Relaxed structures: Ti2CO

In Ti2CO, every Ti atom was replaced by V, Zr or Ru. Each began in the structure of Ti2CO, and the atoms and the lattice relaxed within its symmetry.

Ti2CO (R3m), relaxed in PBEsol (our DFT code):
{"group": "R3m", "cell": {"a": 2.953, "c": 15.623}, "sites": [["C", "3a", 0, 0, 0.4103], ["O", "3a", 0, 0, 0.2389], ["Ti", "3a", 0, 0, 0.8166], ["Ti", "3a", 0, 0, 0.9995]]}

Ti2CO (R3m), relaxed in LDA (VASP):
{"group": "R3m", "cell": {"a": 2.93, "c": 15.495}, "sites": [["C", "3a", 0, 0, 0.5898], ["O", "3a", 0, 0, 0.7609], ["Ti", "3a", 0, 0, 0.001], ["Ti", "3a", 0, 0, 0.183]]}

Ti2CO (R3m), relaxed in OFR2 (VASP):
{"group": "R3m", "cell": {"a": 2.968, "c": 15.685}, "sites": [["C", "3a", 0, 0, 0.4106], ["O", "3a", 0, 0, 0.2386], ["Ti", "3a", 0, 0, 0.8166], ["Ti", "3a", 0, 0, 0.9995]]}

Ti2CO (R3m), relaxed in revTPSS (VASP):
{"group": "R3m", "cell": {"a": 2.972, "c": 15.75}, "sites": [["C", "3a", 0, 0, 0.5896], ["O", "3a", 0, 0, 0.7612], ["Ti", "3a", 0, 0, 0.0007], ["Ti", "3a", 0, 0, 0.1833]]}

V2CO (R3m), relaxed in PBEsol (our DFT code):
{"group": "R3m", "cell": {"a": 2.836, "c": 15.29}, "sites": [["C", "3a", 0, 0, 0.5921], ["O", "3a", 0, 0, 0.7619], ["V", "3a", 0, 0, 0.1828], ["V", "3a", 0, 0, 0.9979]]}

V2CO (R3m), relaxed in LDA (VASP):
{"group": "R3m", "cell": {"a": 2.806, "c": 15.195}, "sites": [["C", "3a", 0, 0, 0.5922], ["O", "3a", 0, 0, 0.7608], ["V", "3a", 0, 0, 0.182], ["V", "3a", 0, 0, 0.9997]]}

V2CO (R3m), relaxed in OFR2 (VASP):
{"group": "R3m", "cell": {"a": 2.847, "c": 15.35}, "sites": [["C", "3a", 0, 0, 0.5921], ["O", "3a", 0, 0, 0.7619], ["V", "3a", 0, 0, 0.1821], ["V", "3a", 0, 0, 0.9986]]}

V2CO (R3m), relaxed in revTPSS (VASP):
{"group": "R3m", "cell": {"a": 2.843, "c": 15.459}, "sites": [["C", "3a", 0, 0, 0.5922], ["O", "3a", 0, 0, 0.7609], ["V", "3a", 0, 0, 0.1824], ["V", "3a", 0, 0, 0.9991]]}

Zr2CO (R3m), relaxed in PBEsol (our DFT code):
{"group": "R3m", "cell": {"a": 3.196, "c": 16.933}, "sites": [["C", "3a", 0, 0, 0.5897], ["O", "3a", 0, 0, 0.761], ["Zr", "3a", 0, 0, 0.0009], ["Zr", "3a", 0, 0, 0.1832]]}

Zr2CO (R3m), relaxed in LDA (VASP):
{"group": "R3m", "cell": {"a": 3.178, "c": 16.826}, "sites": [["C", "3a", 0, 0, 0.4102], ["O", "3a", 0, 0, 0.2392], ["Zr", "3a", 0, 0, 0.8172], ["Zr", "3a", 0, 0, 0.9987]]}

Zr2CO (R3m), relaxed in OFR2 (VASP):
{"group": "R3m", "cell": {"a": 3.213, "c": 16.984}, "sites": [["C", "3a", 0, 0, 0.5891], ["O", "3a", 0, 0, 0.7613], ["Zr", "3a", 0, 0, 0.0009], ["Zr", "3a", 0, 0, 0.1833]]}

Zr2CO (R3m), relaxed in revTPSS (VASP):
{"group": "R3m", "cell": {"a": 3.213, "c": 17.043}, "sites": [["C", "3a", 0, 0, 0.4104], ["O", "3a", 0, 0, 0.2391], ["Zr", "3a", 0, 0, 0.8165], ["Zr", "3a", 0, 0, 0.9993]]}

Ru2CO (R3m), unstable to distortion according to a learned potential, relaxed in PBEsol (our DFT code):
{"group": "R3m", "cell": {"a": 3.113, "c": 14.968}, "sites": [["C", "3a", 0, 0, 0.5868], ["O", "3a", 0, 0, 0.75], ["Ru", "3a", 0, 0, 0.2005], ["Ru", "3a", 0, 0, 0.9974]]}

Ru2CO (R3m), unstable to distortion according to a learned potential, relaxed in LDA (VASP):
{"group": "R3m", "cell": {"a": 3.101, "c": 14.78}, "sites": [["C", "3a", 0, 0, 0.4137], ["O", "3a", 0, 0, 0.2496], ["Ru", "3a", 0, 0, 0.0018], ["Ru", "3a", 0, 0, 0.8002]]}

Ru2CO (R3m), unstable to distortion according to a learned potential, relaxed in OFR2 (VASP):
{"group": "R3m", "cell": {"a": 3.139, "c": 14.88}, "sites": [["C", "3a", 0, 0, 0.5855], ["O", "3a", 0, 0, 0.7509], ["Ru", "3a", 0, 0, 0.2002], ["Ru", "3a", 0, 0, 0.9981]]}

Ru2CO (R3m), unstable to distortion according to a learned potential, relaxed in revTPSS (VASP):
{"group": "R3m", "cell": {"a": 3.129, "c": 14.925}, "sites": [["C", "3a", 0, 0, 0.4131], ["O", "3a", 0, 0, 0.2476], ["Ru", "3a", 0, 0, 0.0044], ["Ru", "3a", 0, 0, 0.8002]]}

Zr2CO (R3m), held on the lattice of Ti2CO, relaxed in r2SCAN (our DFT code):
{"group": "R3m", "cell": {"a": 2.975, "c": 15.718}, "sites": [["C", "3a", 0, 0, 0.4095], ["O", "3a", 0, 0, 0.2399], ["Zr", "3a", 0, 0, 0.8191], ["Zr", "3a", 0, 0, 0.9968]]}

Zr2CO (R3m), held on the lattice of Ti2CO, relaxed in PBEsol (our DFT code):
{"group": "R3m", "cell": {"a": 2.953, "c": 15.624}, "sites": [["C", "3a", 0, 0, 0.4091], ["O", "3a", 0, 0, 0.2402], ["Zr", "3a", 0, 0, 0.8195], ["Zr", "3a", 0, 0, 0.9966]]}

Zr2CO (R3m), held on the lattice of Ti2CO, relaxed in LDA (VASP):
{"group": "R3m", "cell": {"a": 2.93, "c": 15.495}, "sites": [["C", "3a", 0, 0, 0.4089], ["O", "3a", 0, 0, 0.2403], ["Zr", "3a", 0, 0, 0.8198], ["Zr", "3a", 0, 0, 0.9963]]}

Zr2CO (R3m), held on the lattice of Ti2CO, relaxed in OFR2 (VASP):
{"group": "R3m", "cell": {"a": 2.968, "c": 15.685}, "sites": [["C", "3a", 0, 0, 0.5906], ["O", "3a", 0, 0, 0.76], ["Zr", "3a", 0, 0, 0.0035], ["Zr", "3a", 0, 0, 0.1806]]}

Zr2CO (R3m), held on the lattice of Ti2CO, relaxed in revTPSS (VASP):
{"group": "R3m", "cell": {"a": 2.972, "c": 15.75}, "sites": [["C", "3a", 0, 0, 0.5909], ["O", "3a", 0, 0, 0.7598], ["Zr", "3a", 0, 0, 0.0032], ["Zr", "3a", 0, 0, 0.1808]]}
